Computed properties of HfW3 (P4/mmm)

This crystal was built from HfNb3 (P4/mmm) by replacing Nb by W.

The geometry is from r2SCAN (our DFT code, 500 eV cutoff) under symmetry constraints. Values from the hybrid HSE06 (our DFT code) follow a separate relaxation.

Computing times, on virtual CPUs of a shared AMD EPYC server
Method | k-points | One run
r2SCAN (our DFT code) | 8×8×11 | 34 s on 1 CPU
OFR2 (VASP) | 8×8×11 | not given
r2SCAN+SOC (our DFT code) | 8×8×11 | 69 s on 1 CPU
HSE06 (our DFT code) | 7×7×9 | 32 s on 4 CPUs
One run is the wall time to compute the 4-atom cell from scratch, at fixed geometry with those k-points, plus any analysis of its bands, orbitals and charges, which differs between methods.

The plasma energy is the unscreened one, from the bands' slopes on the Fermi surface, which was sampled on a fine grid of its own, and not on the k-mesh. It is not the plasmon's energy, which is shifted by transitions between bands. Among metals that have been measured, Drude fits to optical data mostly come within 10% of such values for simple and noble metals. They are up to about 40% lower for transition metals and their compounds, and lower still for strongly correlated ones. The mean over directions is a root mean square. Spin-orbit coupling can matter with Hf and W: in tests on metals with 5d elements, it lowered the plasma energy by 5% typically and 17% at most. The resistivity is only the part that phonons cause in a perfect, ordered crystal, by the Boltzmann equation with harmonic phonons and no thermal expansion. In tests, half of 74 compounds measured 1.1 to 2 times r2SCAN's value, or 1.2 to 2.1 times PBEsol's, in part from their defects. A quarter measured more, carbides often several times as much, and a few about a third less than was computed. Spin-orbit coupling is left out, and can matter with Hf or W: in tests with Ta, W, Re, Ir and Pt, leaving it out put the resistivity 4 to 36% low. The mean over directions is the inverse of the mean conductivity, and is near a polycrystal's value. HSE06 tends to make a metal's bands too wide and its moments too large, so a GGA is often nearer to measurement.

The crystal is tetragonal (P4/mmm). Its primitive cell in fractional coordinates:
a, b, c = 4.577, 4.577, 3.215 Å; α, β, γ = 90°, 90°, 90°
W 0.5 0.5 0
W 0 0.5 0.5
W 0.5 0 0.5
Hf 0 0 0

Property | r2SCAN | HSE06
Formation energy (eV/atom) | 0.105 | 0.172
Volume per atom (Å³) | 16.84 | 16.78
Resistivity from phonons at 300 K (mean over directions), in μΩ cm | 9.23 | n/a
Drude plasma energy (mean over directions), in eV | 7.40 | n/a

It has no band gap in r2SCAN, and the states at the Fermi level are mainly W d. It has none in HSE06 either.

At 0 K, r2SCAN finds no imaginary vibration in a supercell of 144 atoms. In r2SCAN it is unstable against its elements.